Relaxed structures: SrTiNiAs2

Films of SrTiNiAs2 with (100) faces were cut to different thicknesses. Each has the bulk's composition, and bare surfaces. The in-plane lattice was held at the bulk's, and all atoms relaxed.

The (100) surface of SrTiNiAs2 (I-4m2), 3.9 Å film, relaxed in r2SCAN:
10
Lattice="3.9658 0 0 0 12.9135 0 0 0 14.9731" pbc="T T F"
As 1.983 1.879 5.014
Ti 0 3.312 5.427
Sr 0 0.077 6.74
Ni 1.983 3.294 6.894
As 1.983 10.809 7.354
As 0 4.352 7.619
Ni 0 9.75 8.079
Sr 1.983 6.534 8.233
Ti 1.983 9.769 9.546
As 0 8.336 9.959

The (100) surface of SrTiNiAs2 (I-4m2), 3.9 Å film, relaxed in PBEsol:
10
Lattice="3.9461 0 0 0 12.5479 0 0 0 14.9731" pbc="T T F"
As 1.973 1.808 5.012
Ti 0 3.238 5.419
Sr 0 0.128 6.829
Ni 1.973 3.176 6.915
As 1.973 10.472 7.327
As 0 4.198 7.646
Sr 1.973 6.402 8.144
Ni 0 9.45 8.059
Ti 1.973 9.512 9.554
As 0 8.082 9.961

The (100) surface of SrTiNiAs2 (I-4m2), 5.9 Å film, spin-polarized, relaxed in r2SCAN:
15
Lattice="3.9658 0 0 0 12.9135 0 0 0 16.9461" pbc="T T F"
As 1.983 10.796 6.285
Sr 1.983 6.611 6.531
As 1.983 1.842 6.637
Ti 0 3.245 6.641
Ni 0 9.689 6.745
Ni 1.983 3.521 8.473
As 0 4.902 8.473
As 0 8.094 8.473
Ti 1.983 9.647 8.473
Sr 0 12.777 8.473
Ni 0 9.689 10.201
As 1.983 1.842 10.309
Ti 0 3.245 10.305
Sr 1.983 6.611 10.415
As 1.983 10.796 10.661

The (100) surface of SrTiNiAs2 (I-4m2), 5.9 Å film, spin-polarized, relaxed in PBEsol:
15
Lattice="3.9461 0 0 0 12.5479 0 0 0 16.9461" pbc="T T F"
As 1.973 10.509 6.279
Sr 1.973 6.441 6.483
As 1.973 1.743 6.679
Ti 0 3.147 6.685
Ni 0 9.423 6.771
Ni 1.973 3.451 8.473
As 0 4.831 8.473
As 0 7.824 8.473
Ti 1.973 9.379 8.473
Sr 0 12.37 8.473
Ni 0 9.423 10.175
As 1.973 1.743 10.267
Ti 0 3.147 10.261
Sr 1.973 6.441 10.463
As 1.973 10.509 10.667

The (100) surface of SrTiNiAs2 (I-4m2), 7.9 Å film, relaxed in r2SCAN:
20
Lattice="3.9658 0 0 0 12.9135 0 0 0 18.9192" pbc="T T F"
As 1.983 1.707 5.109
Ti 0 3.123 5.271
Ni 1.983 3.342 6.945
As 0 4.845 6.996
Sr 0 12.803 6.956
As 1.983 10.502 7.491
Sr 1.983 7.161 7.704
Ni 0 9.571 8.228
As 1.983 1.738 8.804
Ti 0 3.318 8.994
Ti 1.983 9.775 9.925
As 0 8.195 10.116
Ni 1.983 3.114 10.691
Sr 0 0.704 11.215
As 0 4.045 11.428
As 1.983 11.302 11.923
Sr 1.983 6.347 11.963
Ni 0 9.798 11.974
Ti 1.983 9.58 13.648
As 0 8.164 13.81

The (100) surface of SrTiNiAs2 (I-4m2), 7.9 Å film, relaxed in PBEsol:
20
Lattice="3.9461 0 0 0 12.5479 0 0 0 18.9192" pbc="T T F"
As 1.973 1.61 5.066
Ti 0 3.032 5.165
Ni 1.973 3.279 6.859
As 0 4.759 6.862
Sr 0 12.425 6.899
As 1.973 10.233 7.648
Sr 1.973 6.914 7.864
Ni 0 9.315 8.371
As 1.973 1.666 8.669
Ti 0 3.232 8.844
Ti 1.973 9.506 10.075
As 0 7.94 10.25
Ni 1.973 3.041 10.549
Sr 0 0.64 11.055
As 0 3.959 11.271
Sr 1.973 6.152 12.02
Ni 0 9.553 12.06
As 1.973 11.033 12.057
Ti 1.973 9.306 13.754
As 0 7.884 13.853
